MgCrNiO4 (Pmmn)

The starting structure is that of CaNi2O4 (Pmmn), with the Ni on one of its sites replaced by Cr, and Ca replaced by Mg.

VASP relaxed the atoms and the lattice in PBE+U, with PBE PAW potentials (O, Mg, Cr_pv, Ni_pv), a 520 eV cutoff, Gaussian smearing of 0.05 eV, U = 3.7 eV on Cr d, U = 6.2 eV on Ni d and 4×2×5 k-points along the computed cell's own vectors. r2SCAN was run once at that geometry, with no U, from the same starting spins. Its potential for Cr has the 3p shell in the core. The spins are collinear and spin–orbit coupling is left out, so no moment has an orbital part. An atom's moment is the part within a sphere round it, so the atoms' moments needn't add up to the cell's. In a test, such moments on V to Ni lay typically 0.2 to 0.4 μB from measured ordered moments. In a test, a search of spin orders like the one below ended with antiparallel spins for three in four known antiferromagnets, and with parallel ones for seven in eight ferromagnets.

Computing times, on virtual CPUs of a shared server
Method | k-points | Work | Runs | Total CPU time
PBE+U (VASP) | 4×2×5 | 1 cell of 28 atoms, relaxed | 10 | 8.7 h
r2SCAN (VASP) | 4×2×5 | 1 cell of 28 atoms, fixed geometry | 1 | 77 min
A total includes any relaxation, mostly from another method's geometry, and further runs for band edges, spin states, other properties or references, whose cells and meshes can differ.

In a metal, r2SCAN tends to overstate moments. The PBE+U formation energy is against the pure elements, each relaxed by the same method but with no U on Cr or Ni. It includes the fitted corrections of Wang et al. (2021) that the Materials Project uses: −0.687 eV for each O, −1.999 eV for each Cr and −2.541 eV for each Ni. In a test on known compounds, such values lay typically 0.05 eV per atom from measured enthalpies, and over 0.18 in one case of ten. It doesn't show whether the crystal is stable against other compounds.

The crystal is orthorhombic (Pmmn). Its 28-atom cell in fractional coordinates:
a, b, c = 5.734, 10.233, 5.071 Å; α, β, γ = 90°, 90°, 90°
O 0.5 0.1449 0.8624
O 0.5 0.8551 0.8624
O 0 0.3551 0.1376
O 0 0.6449 0.1376
O 0.5 0.3444 0.1935
O 0.5 0.6556 0.1935
O 0 0.1556 0.8065
O 0 0.8444 0.8065
O 0.2525 0.3658 0.6523
O 0.7475 0.6342 0.6523
O 0.7525 0.1342 0.3477
O 0.2475 0.8658 0.3477
O 0.2475 0.1342 0.3477
O 0.7525 0.8658 0.3477
O 0.7475 0.3658 0.6523
O 0.2525 0.6342 0.6523
Mg 0 0.5 0.8336
Mg 0.5 0 0.1664
Mg 0 0 0.5212
Mg 0.5 0.5 0.4788
Cr 0.5 0.2371 0.5151
Cr 0.5 0.7629 0.5151
Cr 0 0.2629 0.4849
Cr 0 0.7371 0.4849
Ni 0.25 0.25 0
Ni 0.75 0.75 0
Ni 0.75 0.25 0
Ni 0.25 0.75 0

Spin moments in μB, in the same order of atoms:
PBE+U: −0.18 −0.18 −0.18 −0.18 −0.14 −0.14 −0.14 −0.14 0.02 0.02 0.02 0.02 0.02 0.02 0.02 0.02 0.00 0.00 0.01 0.01 2.84 2.84 2.84 2.84 1.40 1.40 1.40 1.40
r2SCAN: −0.07 −0.07 −0.07 −0.07 −0.03 −0.03 −0.03 −0.03 0.09 0.09 0.09 0.09 0.09 0.09 0.09 0.09 0.00 0.00 0.01 0.01 2.72 2.72 2.72 2.72 1.10 1.10 1.10 1.10

Net spin moment of the 28-atom cell: PBE+U gives 16.00 μB, r2SCAN gives 16.00 μB
Formation energy: PBE+U gives −2.026 eV/atom
Volume: PBE+U gives 10.63 Å³ per atom

In PBE+U the state given has parallel spins, and no gap or one of under 0.1 eV. Its spins started with sizes of 4 μB on Cr and 3 μB on Ni. The crystal was first relaxed from a start with parallel spins, and two other patterns of signs were then tried at that geometry. The first state is the one given. The nearest other had antiparallel spins that cancel, and lay 22 meV per atom of Cr or Ni above it. An order that wasn't tried may lie lower. The relaxation kept the symmetry of the atoms and their starting spins. Any distortions of under 0.02 Å were then averaged out.